Relaxed structures: PbI2

Biaxial strain was applied to a sheet of PbI2 in its plane. Positive strain is tensile. Only the atoms relaxed in the strained cells.

A sheet of PbI2, relaxed in WC (GPAW):
3
Lattice="4.5418 0 0 -2.2709 3.9333 0 0 0 16.7998" pbc="T T F"
I 0 2.622 6.539
Pb 2.271 1.311 8.4
I 0 0 10.26

A sheet of PbI2, relaxed in rSCAN (GPAW):
3
Lattice="4.6323 0 0 -2.3161 4.0117 0 0 0 16.7998" pbc="T T F"
I 0 2.674 6.54
Pb 2.316 1.337 8.4
I 0 0 10.26

A sheet of PbI2, -1% biaxial strain in its plane, relaxed in r2SCAN (VASP):
3
Lattice="4.5791 0 0 -2.2896 3.9656 0 0 0 16.7998" pbc="T T F"
I 0 2.644 6.511
Pb 2.29 1.322 8.4
I 0 0 10.289

A sheet of PbI2, -1% biaxial strain in its plane, relaxed in WC (GPAW):
3
Lattice="4.4966 0 0 -2.2483 3.8941 0 0 0 16.7998" pbc="T T F"
I 0 2.596 6.513
Pb 2.248 1.298 8.4
I 0 0 10.286

A sheet of PbI2, -1% biaxial strain in its plane, relaxed in rSCAN (GPAW):
3
Lattice="4.5863 0 0 -2.2931 3.9718 0 0 0 16.7998" pbc="T T F"
I 0 2.648 6.514
Pb 2.293 1.324 8.4
I 0 0 10.285

A sheet of PbI2, -1% biaxial strain in its plane, relaxed in LDA (CP2K):
3
Lattice="4.3829 0 0 -2.1914 3.7957 0 0 0 16.7998" pbc="T T F"
I 0 2.53 6.5
Pb 2.191 1.265 8.4
I 0 0 10.299

A sheet of PbI2, -0.5% biaxial strain in its plane, relaxed in r2SCAN (VASP):
3
Lattice="4.6022 0 0 -2.3011 3.9857 0 0 0 16.7998" pbc="T T F"
I 0 2.657 6.523
Pb 2.301 1.329 8.4
I 0 0 10.276

A sheet of PbI2, -0.5% biaxial strain in its plane, relaxed in PBEsol (VASP):
3
Lattice="4.5161 0 0 -2.2581 3.9111 0 0 0 16.7998" pbc="T T F"
I 0 2.607 6.525
Pb 2.258 1.304 8.4
I 0 0 10.275

A sheet of PbI2, -0.5% biaxial strain in its plane, relaxed in WC (GPAW):
3
Lattice="4.5193 0 0 -2.2596 3.9138 0 0 0 16.7998" pbc="T T F"
I 0 2.609 6.526
Pb 2.26 1.305 8.4
I 0 0 10.273

A sheet of PbI2, -0.5% biaxial strain in its plane, relaxed in rSCAN (GPAW):
3
Lattice="4.6094 0 0 -2.3047 3.9919 0 0 0 16.7998" pbc="T T F"
I 0 2.661 6.527
Pb 2.305 1.331 8.4
I 0 0 10.272

A sheet of PbI2, -0.5% biaxial strain in its plane, relaxed in LDA (CP2K):
3
Lattice="4.405 0 0 -2.2025 3.8148 0 0 0 16.7998" pbc="T T F"
I 0 2.543 6.512
Pb 2.202 1.272 8.4
I 0 0 10.287

A sheet of PbI2, +0.5% biaxial strain in its plane, relaxed in r2SCAN (VASP):
3
Lattice="4.6485 0 0 -2.3243 4.0257 0 0 0 16.7998" pbc="T T F"
I 0 2.684 6.549
Pb 2.324 1.342 8.4
I 0 0 10.25

A sheet of PbI2, +0.5% biaxial strain in its plane, relaxed in PBEsol (VASP):
3
Lattice="4.5615 0 0 -2.2807 3.9504 0 0 0 16.7998" pbc="T T F"
I 0 2.634 6.551
Pb 2.281 1.317 8.4
I 0 0 10.248

A sheet of PbI2, +0.5% biaxial strain in its plane, relaxed in WC (GPAW):
3
Lattice="4.5647 0 0 -2.2823 3.9531 0 0 0 16.7998" pbc="T T F"
I 0 2.635 6.553
Pb 2.282 1.318 8.4
I 0 0 10.247

A sheet of PbI2, +0.5% biaxial strain in its plane, relaxed in rSCAN (GPAW):
3
Lattice="4.6558 0 0 -2.3279 4.032 0 0 0 16.7998" pbc="T T F"
I 0 2.688 6.553
Pb 2.328 1.344 8.4
I 0 0 10.247

A sheet of PbI2, +0.5% biaxial strain in its plane, relaxed in LDA (CP2K):
3
Lattice="4.4493 0 0 -2.2246 3.8532 0 0 0 16.7998" pbc="T T F"
I 0 2.569 6.537
Pb 2.225 1.284 8.4
I 0 0 10.263

A sheet of PbI2, +1% biaxial strain in its plane, relaxed in r2SCAN (VASP):
3
Lattice="4.6716 0 0 -2.3358 4.0458 0 0 0 16.7998" pbc="T T F"
I 0 2.697 6.562
Pb 2.336 1.349 8.4
I 0 0 10.237

A sheet of PbI2, +1% biaxial strain in its plane, relaxed in WC (GPAW):
3
Lattice="4.5874 0 0 -2.2937 3.9728 0 0 0 16.7998" pbc="T T F"
I 0 2.649 6.566
Pb 2.294 1.324 8.4
I 0 0 10.234

A sheet of PbI2, +1% biaxial strain in its plane, relaxed in rSCAN (GPAW):
3
Lattice="4.6789 0 0 -2.3395 4.0521 0 0 0 16.7998" pbc="T T F"
I 0 2.701 6.566
Pb 2.339 1.351 8.4
I 0 0 10.234

A sheet of PbI2, +1% biaxial strain in its plane, relaxed in LDA (CP2K):
3
Lattice="4.4714 0 0 -2.2357 3.8723 0 0 0 16.7998" pbc="T T F"
I 0 2.582 6.549
Pb 2.236 1.291 8.4
I 0 0 10.251
